Relaxed structures: Ge3N4

In Ge3N4, every Ge atom was replaced by Si or Sn. Each began in the structure of Ge3N4, and the atoms and the lattice relaxed within its symmetry.

Ge3N4 (P63/m), relaxed in r2SCAN+D3(BJ) (GPAW):
{"group": "P6_3/m", "cell": {"a": 8.044, "c": 3.08}, "sites": [["Ge", "6h", 0.1703, 0.4064, 0.75], ["N", "2d", "1/3", "2/3", 0.75], ["N", "6h", 0.0267, 0.3305, 0.25]]}
